Pd20Ag3Au (I4/mmm)

Pd20Ag3Au was modelled from Pt5Au (P4/mmm) by replacing Pt by Pd, then replacing 75% of the Au by Ag in an ordered pattern.

How was it computed?
r2SCAN: meta-GGA DFT (our DFT code), gave the structure
HSE06: hybrid DFT (our DFT code), at the r2SCAN geometry
PBEsol: plane-wave DFT (our DFT code), relaxed for itself

Computing times, on virtual CPUs of a shared AMD EPYC server
Method | k-points | One run
r2SCAN (our DFT code) | 5×5×5 | 2.3 min on 2 CPUs
r2SCAN (VASP) | 5×5×5 | not given
PBEsol (our DFT code) | 5×5×5 | 73 s on 2 CPUs
HSE06 (our DFT code) | 5×5×5 | 95 s on 16 CPUs
HSE03 (our DFT code) | 5×5×5 | 84 s on 16 CPUs
One run is the wall time to compute the 24-atom cell from scratch, at fixed geometry with those k-points, plus any analysis of its bands, orbitals and charges, which differs between methods.

HSE06 tends to make a metal's bands too wide and its moments too large, so a GGA is often nearer to measurement. The density of states is a broadened average over interpolated bands, and can be 20% or more from the value at the Fermi level itself.

Where are the atoms?
data_Pd20Ag3Au
_symmetry_space_group_name_H-M 'I4/mmm'
_symmetry_Int_Tables_number 139
_cell_length_a 5.546
_cell_length_b 5.546
_cell_length_c 23.868
_cell_angle_alpha 90
_cell_angle_beta 90
_cell_angle_gamma 90
loop_
_atom_site_label
_atom_site_fract_x
_atom_site_fract_y
_atom_site_fract_z
Pd1 0.25 0.25 0.25
Pd2 0.2499 0.2499 0.0866
Pd3 0 0 0.3319
Pd4 0 0.5 0.1686
Pd5 0 0 0.1689
Ag1 0 0 0.5
Ag2 0 0.5 0
Au1 0 0 0

What is known of its stability?
At 0 K, PBEsol finds no imaginary vibration at the zone centre. Its r2SCAN energy of mixing from Pd5Au and Pd5Ag in the P4/mmm structure is −3 meV/atom.

What does the calculation predict?
Method | Formation energy (eV/atom) | Volume per atom (Å³) | Density of states within 0.4 eV of E_F (states/eV per atom)
r2SCAN | −0.025 | 15.29 | 1.34
HSE06 | n/a | n/a | 0.93
PBEsol | −0.012 | 14.89 | 1.41

It has no band gap in r2SCAN, and the states at the Fermi level are mainly Pd d. It has none in HSE06 or HSE03 either.